Relaxed structures: WMo2Pt

In WMo2Pt, every Mo atom was replaced by Cu or Ta. Each began in the structure of WMo2Pt, and the atoms and the lattice relaxed within its symmetry.

WMo2Pt (P4/mmm), relaxed in PBE (Quantum ESPRESSO):
{"group": "P4/mmm", "cell": {"a": 3.953, "c": 4.006}, "sites": [["Mo", "2e", 0, 0.5, 0.5], ["Pt", "1a", 0, 0, 0], ["W", "1c", 0.5, 0.5, 0]]}

WMo2Pt (P4/mmm), relaxed in PW91 (SIESTA):
{"group": "P4/mmm", "cell": {"a": 3.962, "c": 4.009}, "sites": [["Mo", "2e", 0, 0.5, 0.5], ["Pt", "1a", 0, 0, 0], ["W", "1c", 0.5, 0.5, 0]]}

WCu2Pt (P4/mmm), relaxed in PBE (Quantum ESPRESSO):
{"group": "P4/mmm", "cell": {"a": 3.78, "c": 3.944}, "sites": [["Cu", "2e", 0, 0.5, 0.5], ["Pt", "1a", 0, 0, 0], ["W", "1c", 0.5, 0.5, 0]]}

WCu2Pt (P4/mmm), relaxed in r2SCAN (our DFT code):
{"group": "P4/mmm", "cell": {"a": 3.744, "c": 3.935}, "sites": [["Cu", "2e", 0, 0.5, 0.5], ["Pt", "1a", 0, 0, 0], ["W", "1c", 0.5, 0.5, 0]]}

WCu2Pt (P4/mmm), relaxed in PW91 (SIESTA):
{"group": "P4/mmm", "cell": {"a": 3.766, "c": 4.003}, "sites": [["Cu", "2e", 0, 0.5, 0.5], ["Pt", "1a", 0, 0, 0], ["W", "1c", 0.5, 0.5, 0]]}

WTa2Pt (P4/mmm), unstable to distortion according to a learned potential, relaxed in PBE (Quantum ESPRESSO):
{"group": "P4/mmm", "cell": {"a": 4.451, "c": 3.417}, "sites": [["Pt", "1a", 0, 0, 0], ["Ta", "2e", 0, 0.5, 0.5], ["W", "1c", 0.5, 0.5, 0]]}

WTa2Pt (P4/mmm), unstable to distortion according to a learned potential, relaxed in PW91 (SIESTA):
{"group": "P4/mmm", "cell": {"a": 4.463, "c": 3.411}, "sites": [["Pt", "1a", 0, 0, 0], ["Ta", "2e", 0, 0.5, 0.5], ["W", "1c", 0.5, 0.5, 0]]}

WCu2Pt (P4/mmm), held on the lattice of WMo2Pt, relaxed in PBEsol (our DFT code):
{"group": "P4/mmm", "cell": {"a": 3.913, "c": 3.97}, "sites": [["Cu", "2e", 0, 0.5, 0.5], ["Pt", "1a", 0, 0, 0], ["W", "1c", 0.5, 0.5, 0]]}

WCu2Pt (P4/mmm), held on the lattice of WMo2Pt, relaxed in PBE (Quantum ESPRESSO):
{"group": "P4/mmm", "cell": {"a": 3.953, "c": 4.006}, "sites": [["Cu", "2e", 0, 0.5, 0.5], ["Pt", "1a", 0, 0, 0], ["W", "1c", 0.5, 0.5, 0]]}

WCu2Pt (P4/mmm), held on the lattice of WMo2Pt, relaxed in r2SCAN (our DFT code):
{"group": "P4/mmm", "cell": {"a": 3.933, "c": 3.994}, "sites": [["Cu", "2e", 0, 0.5, 0.5], ["Pt", "1a", 0, 0, 0], ["W", "1c", 0.5, 0.5, 0]]}

WCu2Pt (P4/mmm), held on the lattice of WMo2Pt, relaxed in PW91 (SIESTA):
{"group": "P4/mmm", "cell": {"a": 3.962, "c": 4.009}, "sites": [["Cu", "2e", 0, 0.5, 0.5], ["Pt", "1a", 0, 0, 0], ["W", "1c", 0.5, 0.5, 0]]}
